Relaxed structures: HfSe2

The amount of Br in strained HfSe2 was varied, by putting it in place of one Se atom in cells of 27, 12 and 6 atoms. In each cell the atoms and the lattice normal to the strained plane relaxed.

HfSe2 (P-3m1), under -0.75% of biaxial strain in the (0001) plane, relaxed in PBE+D3(BJ) (VASP):
{"group": "P-3m1", "cell": {"a": 3.687, "c": 6.096}, "sites": [["Hf", "1a", 0, 0, 0], ["Se", "2d", "1/3", "2/3", 0.2618]]}

Br substituting for Se in HfSe2 (P-3m1), under -0.75% of biaxial strain in the (0001) plane, 5.56% Br, spin-polarized, relaxed in PBE+D3(BJ) (VASP):
{"group": "R3m", "cell": {"a": 11.062, "c": 18.385}, "sites": [["Br", "3a", 0, 0, 0.6434], ["Hf", "9b", 0.1011, 0.5506, 0.2186], ["Hf", "9b", 0.1101, 0.5551, 0.558], ["Hf", "9b", 0.1107, 0.2214, 0.2219], ["Se", "3a", 0, 0, 0.3093], ["Se", "3a", 0, 0, 0.9774], ["Se", "9b", 0.2187, 0.1093, 0.8013], ["Se", "9b", 0.2204, 0.1102, 0.4691], ["Se", "9b", 0.2217, 0.4434, 0.8021], ["Se", "18c", 0.0004, 0.3316, 0.6429]]}

Br substituting for Se in HfSe2 (P-3m1), under -0.75% of biaxial strain in the (0001) plane, 12.5% Br, relaxed in PBE+D3(BJ) (VASP):
12
Lattice="-1.8477 3.1908 -6.1595 1.8395 -3.1956 -6.1595 -3.6872 -6.3864 -0.005" pbc="T T T"
Br -1.845 -7.452 -7.828
Se -3.701 -4.266 -7.77
Se 0.007 -4.265 -7.77
Se -1.847 -1.055 -7.77
Hf -1.847 -3.195 -6.168
Hf -3.636 0.029 -6.136
Hf -0.06 0.029 -6.128
Hf -1.849 3.127 -6.128
Se -1.844 -5.343 -4.581
Se -3.705 -2.119 -4.581
Se 0.01 -2.123 -4.576
Se -1.854 1.058 -4.502

Br substituting for Se in HfSe2 (P-3m1), under -0.75% of biaxial strain in the (0001) plane, 25% Br, relaxed in PBE+D3(BJ) (VASP):
6
Lattice="1.8436 -3.1932 0 1.8436 3.1932 0 0 0 12.3602" pbc="T T T"
Se 1.844 1.064 1.566
Br 1.844 -1.064 4.527
Hf 0 0 6.287
Se 1.844 1.064 7.839
Se 1.844 -1.064 10.723
Hf 0 0 12.318
